Relaxed structures: Nb2MnIn

In Nb2MnIn, a fraction x of the Nb atoms was replaced by Ta. Every composition used one cell of 16 atoms with 8 of these sites, and the atoms and the lattice relaxed.

TaNb3Mn2In2 (I4/mmm), relaxed in PBEsol (GPAW):
{"group": "I4/mmm", "cell": {"a": 5.866, "c": 15.406}, "sites": [["In", "8h", 0.2499, 0.2499, 0], ["Mn", "8f", 0.25, 0.25, 0.25], ["Nb", "4e", 0, 0, 0.3505], ["Nb", "8g", 0, 0.5, 0.1485], ["Ta", "4e", 0, 0, 0.1496]]}

Ta5Nb3Mn4In4 (I4mm), relaxed in PBEsol (GPAW):
{"group": "I4mm", "cell": {"a": 5.867, "c": 15.427}, "sites": [["In", "8c", 0.2499, 0.2499, 0.75], ["Mn", "8c", 0.2499, 0.2499, 0.0001], ["Nb", "2a", 0, 0, 0.1016], ["Nb", "4b", 0, 0.5, 0.3983], ["Ta", "2a", 0, 0, 0.4002], ["Ta", "2a", 0, 0, 0.6006], ["Ta", "2a", 0, 0, 0.8995], ["Ta", "4b", 0, 0.5, 0.1006]]}

Ta3NbMn2In2 (I4/mmm), relaxed in PBEsol (GPAW):
{"group": "I4/mmm", "cell": {"a": 5.867, "c": 15.43}, "sites": [["In", "8h", 0.2498, 0.2498, 0], ["Mn", "8f", 0.25, 0.25, 0.25], ["Nb", "4e", 0, 0, 0.3516], ["Ta", "4e", 0, 0, 0.1488], ["Ta", "8g", 0, 0.5, 0.1497]]}

Ta2MnIn (P4/mmm), relaxed in PBEsol (GPAW):
{"group": "P4/mmm", "cell": {"a": 2.933, "c": 7.723}, "sites": [["In", "1d", 0.5, 0.5, 0.5], ["Mn", "1c", 0.5, 0.5, 0], ["Ta", "2g", 0, 0, 0.2017]]}
